Relaxed structures: AuBr3

Hydrostatic pressure was applied to AuBr3. The atoms and the lattice relaxed at each pressure.

AuBr3 (P-1), relaxed in HSE06+D3 (VASP):
{"group": "P-1", "cell": {"a": 6.549, "b": 6.583, "c": 6.77, "alpha": 72.75, "beta": 81.47, "gamma": 72.37}, "sites": [["Au", "2i", 0.0145, 0.1598, 0.171], ["Br", "2i", 0.2215, 0.5275, 0.7226], ["Br", "2i", 0.2491, 0.8329, 0.0618], ["Br", "2i", 0.2826, 0.1445, 0.3861]]}

AuBr3 (P-1), relaxed in rVV10 (our DFT code):
{"group": "P-1", "cell": {"a": 6.337, "b": 6.483, "c": 6.657, "alpha": 70.14, "beta": 78.48, "gamma": 72.32}, "sites": [["Au", "2i", 0.0092, 0.1668, 0.1747], ["Br", "2i", 0.2448, 0.5064, 0.7139], ["Br", "2i", 0.2611, 0.8201, 0.0723], ["Br", "2i", 0.2873, 0.1498, 0.4004]]}

AuBr3 (P-1), relaxed in r2SCAN+D3(BJ) (our DFT code):
{"group": "P-1", "cell": {"a": 6.399, "b": 6.47, "c": 6.62, "alpha": 70.66, "beta": 79.46, "gamma": 73.15}, "sites": [["Au", "2i", 0.0102, 0.1632, 0.1728], ["Br", "2i", 0.2354, 0.5191, 0.7214], ["Br", "2i", 0.2529, 0.8302, 0.0673], ["Br", "2i", 0.2816, 0.1492, 0.392]]}

AuBr3 (P-1), relaxed in PBEsol+D3(BJ) (VASP):
{"group": "P-1", "cell": {"a": 6.122, "b": 6.267, "c": 6.467, "alpha": 69.56, "beta": 78.3, "gamma": 72.55}, "sites": [["Au", "2i", 0.0096, 0.1662, 0.1744], ["Br", "2i", 0.2437, 0.5062, 0.7118], ["Br", "2i", 0.2621, 0.8194, 0.0727], ["Br", "2i", 0.2904, 0.1477, 0.4009]]}

AuBr3 (P-1), relaxed in vdW-DF3-opt1 (Quantum ESPRESSO):
{"group": "P-1", "cell": {"a": 6.275, "b": 6.413, "c": 6.564, "alpha": 70.13, "beta": 78.99, "gamma": 72.67}, "sites": [["Au", "2i", 0.0106, 0.1648, 0.174], ["Br", "2i", 0.2391, 0.5106, 0.7167], ["Br", "2i", 0.2585, 0.823, 0.0717], ["Br", "2i", 0.288, 0.1473, 0.3996]]}

AuBr3 (P-1), relaxed in r2SCAN+D3(BJ)-ATM (our DFT code):
{"group": "P-1", "cell": {"a": 6.425, "b": 6.508, "c": 6.632, "alpha": 70.88, "beta": 79.76, "gamma": 73.2}, "sites": [["Au", "2i", 0.0106, 0.1628, 0.1725], ["Br", "2i", 0.2334, 0.5204, 0.7233], ["Br", "2i", 0.2519, 0.8313, 0.0676], ["Br", "2i", 0.281, 0.1486, 0.3926]]}

AuBr3 (P-1), relaxed in LDA (SIESTA):
{"group": "P-1", "cell": {"a": 6.083, "b": 6.316, "c": 6.408, "alpha": 67.78, "beta": 76.95, "gamma": 73.03}, "sites": [["Au", "2i", 0.0095, 0.1681, 0.1734], ["Br", "2i", 0.244, 0.4989, 0.7156], ["Br", "2i", 0.2647, 0.8143, 0.0812], ["Br", "2i", 0.2905, 0.148, 0.4104]]}

AuBr3 (P-1), at 1.5 GPa, relaxed in HSE06+D3 (VASP):
{"group": "P-1", "cell": {"a": 6.26, "b": 6.277, "c": 6.614, "alpha": 70.79, "beta": 78.86, "gamma": 72.63}, "sites": [["Au", "2i", 0.0101, 0.1634, 0.1738], ["Br", "2i", 0.2377, 0.5144, 0.7109], ["Br", "2i", 0.2578, 0.8233, 0.0642], ["Br", "2i", 0.2861, 0.149, 0.388]]}

AuBr3 (P-1), at 1.5 GPa, relaxed in rVV10 (our DFT code):
{"group": "P-1", "cell": {"a": 6.205, "b": 6.286, "c": 6.578, "alpha": 68.5, "beta": 77.21, "gamma": 72.94}, "sites": [["Au", "2i", 0.0068, 0.169, 0.1751], ["Br", "2i", 0.2525, 0.5036, 0.7043], ["Br", "2i", 0.2655, 0.8168, 0.073], ["Br", "2i", 0.2899, 0.1568, 0.3964]]}

AuBr3 (P-1), at 1.5 GPa, relaxed in r2SCAN+D3(BJ) (our DFT code):
{"group": "P-1", "cell": {"a": 6.218, "b": 6.247, "c": 6.509, "alpha": 68.95, "beta": 77.82, "gamma": 73.63}, "sites": [["Au", "2i", 0.0067, 0.1663, 0.1741], ["Br", "2i", 0.2477, 0.5134, 0.7104], ["Br", "2i", 0.259, 0.8258, 0.0687], ["Br", "2i", 0.2848, 0.1577, 0.3894]]}

AuBr3 (P-1), at 1.5 GPa, relaxed in vdW-DF3-opt1 (Quantum ESPRESSO):
{"group": "P-1", "cell": {"a": 6.129, "b": 6.203, "c": 6.484, "alpha": 68.42, "beta": 77.41, "gamma": 73.15}, "sites": [["Au", "2i", 0.0074, 0.1674, 0.1748], ["Br", "2i", 0.2492, 0.506, 0.706], ["Br", "2i", 0.2635, 0.8185, 0.0725], ["Br", "2i", 0.2901, 0.1545, 0.3958]]}

AuBr3 (P-1), at 1.5 GPa, relaxed in r2SCAN+D3(BJ)-ATM (our DFT code):
{"group": "P-1", "cell": {"a": 6.231, "b": 6.279, "c": 6.507, "alpha": 69.07, "beta": 78.1, "gamma": 73.76}, "sites": [["Au", "2i", 0.0069, 0.1661, 0.1742], ["Br", "2i", 0.2465, 0.5151, 0.7116], ["Br", "2i", 0.2585, 0.8278, 0.0688], ["Br", "2i", 0.2844, 0.1581, 0.39]]}

AuBr3 (P-1), at 1.5 GPa, relaxed in LDA (SIESTA):
{"group": "P-1", "cell": {"a": 5.973, "b": 6.149, "c": 6.361, "alpha": 66.51, "beta": 75.89, "gamma": 73.67}, "sites": [["Au", "2i", 0.0071, 0.1702, 0.1733], ["Br", "2i", 0.2514, 0.4973, 0.7056], ["Br", "2i", 0.2692, 0.8115, 0.0811], ["Br", "2i", 0.2928, 0.1557, 0.4051]]}

AuBr3 (P-1), at 3 GPa, relaxed in HSE06+D3 (VASP):
{"group": "P-1", "cell": {"a": 6.099, "b": 6.124, "c": 6.54, "alpha": 77.84, "beta": 69.5, "gamma": 73.07}, "sites": [["Au", "2i", 0.165, 0.0081, 0.1749], ["Br", "2i", 0.1528, 0.2889, 0.3875], ["Br", "2i", 0.1809, 0.7377, 0.9345], ["Br", "2i", 0.4905, 0.7558, 0.296]]}

AuBr3 (P-1), at 3 GPa, relaxed in rVV10 (our DFT code):
{"group": "P-1", "cell": {"a": 6.113, "b": 6.163, "c": 6.523, "alpha": 67.39, "beta": 76.56, "gamma": 73.49}, "sites": [["Au", "2i", 0.0053, 0.1703, 0.1751], ["Br", "2i", 0.2561, 0.5026, 0.6983], ["Br", "2i", 0.2687, 0.8155, 0.0736], ["Br", "2i", 0.292, 0.1617, 0.3936]]}

AuBr3 (P-1), at 3 GPa, relaxed in r2SCAN+D3(BJ) (our DFT code):
{"group": "P-1", "cell": {"a": 6.109, "b": 6.133, "c": 6.421, "alpha": 67.73, "beta": 77.18, "gamma": 74.33}, "sites": [["Au", "2i", 0.0047, 0.168, 0.1748], ["Br", "2i", 0.2531, 0.513, 0.7039], ["Br", "2i", 0.2624, 0.826, 0.0702], ["Br", "2i", 0.2871, 0.165, 0.3874]]}

AuBr3 (P-1), at 3 GPa, relaxed in vdW-DF3-opt1 (Quantum ESPRESSO):
{"group": "P-1", "cell": {"a": 6.033, "b": 6.077, "c": 6.431, "alpha": 67.27, "beta": 76.62, "gamma": 73.65}, "sites": [["Au", "2i", 0.0054, 0.1691, 0.1749], ["Br", "2i", 0.2539, 0.5043, 0.6993], ["Br", "2i", 0.267, 0.8167, 0.0733], ["Br", "2i", 0.2921, 0.1599, 0.393]]}

AuBr3 (P-1), at 3 GPa, relaxed in r2SCAN+D3(BJ)-ATM (our DFT code):
{"group": "P-1", "cell": {"a": 6.123, "b": 6.148, "c": 6.429, "alpha": 67.89, "beta": 77.32, "gamma": 74.27}, "sites": [["Au", "2i", 0.005, 0.1678, 0.1748], ["Br", "2i", 0.2523, 0.5133, 0.7047], ["Br", "2i", 0.262, 0.8263, 0.07], ["Br", "2i", 0.2869, 0.1643, 0.3878]]}

AuBr3 (P-1), at 3 GPa, relaxed in LDA (SIESTA):
{"group": "P-1", "cell": {"a": 5.893, "b": 6.041, "c": 6.326, "alpha": 65.55, "beta": 75.21, "gamma": 74.2}, "sites": [["Au", "2i", 0.0053, 0.1712, 0.1734], ["Br", "2i", 0.2552, 0.4967, 0.699], ["Br", "2i", 0.2727, 0.8104, 0.0807], ["Br", "2i", 0.2945, 0.1614, 0.4012]]}

AuBr3 (P-1), at 4.5 GPa, relaxed in HSE06+D3 (VASP):
{"group": "P-1", "cell": {"a": 5.978, "b": 6.027, "c": 6.486, "alpha": 77.24, "beta": 68.56, "gamma": 73.48}, "sites": [["Au", "2i", 0.166, 0.0068, 0.1755], ["Br", "2i", 0.1557, 0.2913, 0.3869], ["Br", "2i", 0.1832, 0.7344, 0.9333], ["Br", "2i", 0.493, 0.7522, 0.3011]]}

AuBr3 (P-1), at 4.5 GPa, relaxed in rVV10 (our DFT code):
{"group": "P-1", "cell": {"a": 6.04, "b": 6.072, "c": 6.481, "alpha": 66.55, "beta": 76.13, "gamma": 73.96}, "sites": [["Au", "2i", 0.0041, 0.1712, 0.175], ["Br", "2i", 0.2579, 0.5021, 0.6938], ["Br", "2i", 0.2714, 0.815, 0.0738], ["Br", "2i", 0.2939, 0.1655, 0.3914]]}

AuBr3 (P-1), at 4.5 GPa, relaxed in r2SCAN+D3(BJ) (our DFT code):
{"group": "P-1", "cell": {"a": 6.03, "b": 6.047, "c": 6.361, "alpha": 66.84, "beta": 76.69, "gamma": 74.79}, "sites": [["Au", "2i", 0.0033, 0.1691, 0.1752], ["Br", "2i", 0.2563, 0.5126, 0.699], ["Br", "2i", 0.265, 0.8257, 0.0711], ["Br", "2i", 0.2892, 0.1701, 0.3854]]}

AuBr3 (P-1), at 4.5 GPa, relaxed in PBEsol+D3(BJ) (VASP):
{"group": "P-1", "cell": {"a": 5.837, "b": 5.894, "c": 6.309, "alpha": 65.77, "beta": 75.78, "gamma": 74.47}, "sites": [["Au", "2i", 0.0031, 0.1718, 0.1744], ["Br", "2i", 0.259, 0.5038, 0.6906], ["Br", "2i", 0.2718, 0.8169, 0.0744], ["Br", "2i", 0.2955, 0.167, 0.3901]]}

AuBr3 (P-1), at 4.5 GPa, relaxed in vdW-DF3-opt1 (Quantum ESPRESSO):
{"group": "P-1", "cell": {"a": 5.956, "b": 5.994, "c": 6.38, "alpha": 66.34, "beta": 76.14, "gamma": 74.26}, "sites": [["Au", "2i", 0.0038, 0.1705, 0.1749], ["Br", "2i", 0.2568, 0.5044, 0.6945], ["Br", "2i", 0.2695, 0.8173, 0.074], ["Br", "2i", 0.2938, 0.1652, 0.3905]]}

AuBr3 (P-1), at 4.5 GPa, relaxed in r2SCAN+D3(BJ)-ATM (our DFT code):
{"group": "P-1", "cell": {"a": 6.043, "b": 6.059, "c": 6.369, "alpha": 66.97, "beta": 76.8, "gamma": 74.73}, "sites": [["Au", "2i", 0.0035, 0.169, 0.1752], ["Br", "2i", 0.2558, 0.5127, 0.6996], ["Br", "2i", 0.2647, 0.8259, 0.0709], ["Br", "2i", 0.2889, 0.1695, 0.3857]]}

AuBr3 (P-1), at 4.5 GPa, relaxed in LDA (SIESTA):
{"group": "P-1", "cell": {"a": 5.829, "b": 5.951, "c": 6.302, "alpha": 64.7, "beta": 74.68, "gamma": 74.74}, "sites": [["Au", "2i", 0.0038, 0.1717, 0.1731], ["Br", "2i", 0.2575, 0.4965, 0.6939], ["Br", "2i", 0.276, 0.8095, 0.0803], ["Br", "2i", 0.2956, 0.1664, 0.398]]}
